Ta4ReWMn2 (Pmm2)

This crystal was derived from Ta2WMn (Pmma) by replacing 50% of the W by Re in an ordered pattern.

Structure relaxed by r2SCAN in our DFT code. Relaxed separately: the hybrid HSE06 (our DFT code), PBEsol (our DFT code) and the machine-learned potential MACE-MPA-0.

Computing times, on virtual CPUs of a shared AMD EPYC server
Method | k-points | One run
r2SCAN (our DFT code) | 8×11×4 | 84 s on 1 CPU
PBEsol (our DFT code) | 8×11×4 | 67 s on 1 CPU
TPSS (VASP) | 8×11×4 | not given
HSE06 (our DFT code) | 7×9×3 | 54 s on 4 CPUs
MACE-MPA-0 | n/a | under 1 s on 1 CPU
One run is the wall time to compute the 8-atom cell from scratch, at fixed geometry with those k-points, plus any analysis of its bands, orbitals and charges, which differs between methods.

The properties listed below are for a state with no moment on Mn. The formation energy's elemental references include antiferromagnetic fcc Mn. HSE06 tends to make a metal's bands too wide and its moments too large, so a GGA is often nearer to measurement. The density of states is a broadened average over interpolated bands, and can be 20% or more from the value at the Fermi level itself.

data_Ta4ReWMn2
_symmetry_space_group_name_H-M 'Pmm2'
_symmetry_Int_Tables_number 25
_cell_length_a 3.129
_cell_length_b 4.444
_cell_length_c 8.856
_cell_angle_alpha 90
_cell_angle_beta 90
_cell_angle_gamma 90
loop_
_atom_site_label
_atom_site_fract_x
_atom_site_fract_y
_atom_site_fract_z
Mn1 0.5 0.5 0.1189
Mn2 0.5 0 0.8784
Ta1 0 0.5 0.8826
Ta2 0 0 0.1153
Ta3 0 0.5 0.3689
Ta4 0 0 0.6336
Re1 0.5 0.5 0.6307
W1 0.5 0 0.3716

Property | r2SCAN | HSE06 | PBEsol | MACE-MPA-0
Formation energy (eV/atom) | −0.182 | 0.049 | −0.229 | −0.258
Volume per atom (Å³) | 15.39 | 15.38 | 15.13 | 15.72
Bulk modulus (GPa) | 262 | 264 | 267 | 301
Density of states within 0.4 eV of E_F (states/eV per atom) | 0.45 | 0.35 | 0.49 | n/a
Shear modulus (GPa) | 121 | 137 | 118 | 127
Debye temperature from elasticity (K) | 365 | 387 | 360 | 376

It has no band gap in r2SCAN. It has none in HSE06 either.

At 0 K, PBEsol finds no imaginary vibration at the zone centre.